Relaxed structures: AuAlS2

In AuAlS2, every Al atom was replaced by Sc, Ga or In. Each began in the structure of AuAlS2, and the atoms and the lattice relaxed within its symmetry.

AuAlS2 (R-3m), relaxed in r2SCAN+rVV10 (VASP):
{"group": "R-3m", "cell": {"a": 3.516, "c": 21.408}, "sites": [["Al", "3b", 0, 0, 0.5], ["Au", "3a", 0, 0, 0], ["S", "6c", 0, 0, 0.1072]]}

AuAlS2 (R-3m), relaxed in WC (SIESTA):
{"group": "R-3m", "cell": {"a": 3.516, "c": 21.584}, "sites": [["Al", "3b", 0, 0, 0.5], ["Au", "3a", 0, 0, 0], ["S", "6c", 0, 0, 0.1072]]}

AuScS2 (R-3m), relaxed in r2SCAN+rVV10 (VASP):
{"group": "R-3m", "cell": {"a": 3.764, "c": 21.946}, "sites": [["Au", "3a", 0, 0, 0], ["S", "6c", 0, 0, 0.104], ["Sc", "3b", 0, 0, 0.5]]}

AuScS2 (R-3m), relaxed in WC (SIESTA):
{"group": "R-3m", "cell": {"a": 3.738, "c": 21.959}, "sites": [["Au", "3a", 0, 0, 0], ["S", "6c", 0, 0, 0.1047], ["Sc", "3b", 0, 0, 0.5]]}

AuGaS2 (R-3m), relaxed in WC (SIESTA):
{"group": "R-3m", "cell": {"a": 3.593, "c": 21.652}, "sites": [["Au", "3a", 0, 0, 0], ["Ga", "3b", 0, 0, 0.5], ["S", "6c", 0, 0, 0.1064]]}

AuInS2 (R-3m), relaxed in PBEsol (VASP):
{"group": "R-3m", "cell": {"a": 3.868, "c": 21.756}, "sites": [["Au", "3a", 0, 0, 0], ["In", "3b", 0, 0, 0.5], ["S", "6c", 0, 0, 0.1041]]}

AuInS2 (R-3m), relaxed in LDA (GPAW):
{"group": "R-3m", "cell": {"a": 3.809, "c": 21.741}, "sites": [["Au", "3a", 0, 0, 0], ["In", "3b", 0, 0, 0.5], ["S", "6c", 0, 0, 0.1042]]}

AuInS2 (R-3m), relaxed in r2SCAN+rVV10 (VASP):
{"group": "R-3m", "cell": {"a": 3.851, "c": 21.926}, "sites": [["Au", "3a", 0, 0, 0], ["In", "3b", 0, 0, 0.5], ["S", "6c", 0, 0, 0.1039]]}

AuInS2 (R-3m), relaxed in WC (SIESTA):
{"group": "R-3m", "cell": {"a": 3.883, "c": 21.983}, "sites": [["Au", "3a", 0, 0, 0], ["In", "3b", 0, 0, 0.5], ["S", "6c", 0, 0, 0.1044]]}

AuGaS2 (R-3m), held on the lattice of AuAlS2, relaxed in r2SCAN (VASP):
{"group": "R-3m", "cell": {"a": 3.537, "c": 21.413}, "sites": [["Au", "3a", 0, 0, 0], ["Ga", "3b", 0, 0, 0.5], ["S", "6c", 0, 0, 0.1062]]}

AuGaS2 (R-3m), held on the lattice of AuAlS2, relaxed in PBEsol (VASP):
{"group": "R-3m", "cell": {"a": 3.517, "c": 21.331}, "sites": [["Au", "3a", 0, 0, 0], ["Ga", "3b", 0, 0, 0.5], ["S", "6c", 0, 0, 0.106]]}

AuGaS2 (R-3m), held on the lattice of AuAlS2, relaxed in LDA (GPAW):
{"group": "R-3m", "cell": {"a": 3.482, "c": 21.307}, "sites": [["Au", "3a", 0, 0, 0], ["Ga", "3b", 0, 0, 0.5], ["S", "6c", 0, 0, 0.106]]}

AuGaS2 (R-3m), held on the lattice of AuAlS2, relaxed in r2SCAN+rVV10 (VASP):
{"group": "R-3m", "cell": {"a": 3.516, "c": 21.407}, "sites": [["Au", "3a", 0, 0, 0], ["Ga", "3b", 0, 0, 0.5], ["S", "6c", 0, 0, 0.1061]]}

AuGaS2 (R-3m), held on the lattice of AuAlS2, relaxed in WC (SIESTA):
{"group": "R-3m", "cell": {"a": 3.516, "c": 21.585}, "sites": [["Au", "3a", 0, 0, 0], ["Ga", "3b", 0, 0, 0.5], ["S", "6c", 0, 0, 0.106]]}
